Orthorhombic PbSbO2I from first principles

The starting structure is a calculated one from the Open Quantum Materials Database.

Method
The geometry is from HSE06 (our DFT code, 420 eV cutoff) under symmetry constraints. Values from r2SCAN (our DFT code) and the machine-learned potential MACE-MPA-0 follow a separate relaxation.

Computing times, on virtual CPUs of a shared AMD EPYC server
Method | k-points | One run
HSE06 (our DFT code) | 4×4×4 | 72 s on 2 CPUs
r2SCAN (our DFT code) | 5×5×5 | 58 s on 1 CPU
MS0 (VASP) | 5×5×5 | not given
r2SCAN+rVV10 (our DFT code) | 5×5×5 | 34 s on 1 CPU
PBE0 (our DFT code) | 3×3×3 | 80 s on 1 CPU
MACE-MPA-0 | n/a | under 1 s on 1 CPU
One run is the wall time to compute the 10-atom cell from scratch, at fixed geometry with those k-points, plus any analysis of its bands, orbitals and charges, which differs between methods. Semilocal runs correct the energies, forces and stresses of HSE06 (our DFT code) and PBE0 (our DFT code) for a coarse k-mesh, and a single run's time leaves them out.

Spin-orbit coupling is left out of the properties listed below, though the crystal holds I, Pb and Sb. The formation energy's elemental references include the I2 molecule.

Structure
data_PbSbO2I
_symmetry_space_group_name_H-M 'Cmcm'
_symmetry_Int_Tables_number 63
_cell_length_a 5.787
_cell_length_b 13.829
_cell_length_c 5.542
_cell_angle_alpha 90
_cell_angle_beta 90
_cell_angle_gamma 90
loop_
_atom_site_label
_atom_site_fract_x
_atom_site_fract_y
_atom_site_fract_z
O1 0.2795 0 0
Sb1 0 0.5686 0.25
I1 0 0.2444 0.25
Pb1 0 0.102 0.75

Properties
Method | Band gap (eV) | Formation energy (eV/atom) | Volume per atom (Å³) | Bulk modulus (GPa)
HSE06 | 2.51 | −1.119 | 22.17 | 44
r2SCAN | 2.10 | −1.275 | 22.21 | 47
MACE-MPA-0 | n/a | −1.269 | 22.81 | 39

In HSE06 the gap is indirect. PBE0 typically makes a semiconductor's gap 0.5 eV too wide. The hybrid PBE0 in our DFT code disagrees on the band gap, giving 3.20 eV.

Experiment
A sample of this composition has been made, with a cell that fits I4/mmm (Pfitzner et al., 2009).

Stability
At 0 K, PBEsol in our DFT code finds no imaginary vibration at the zone centre.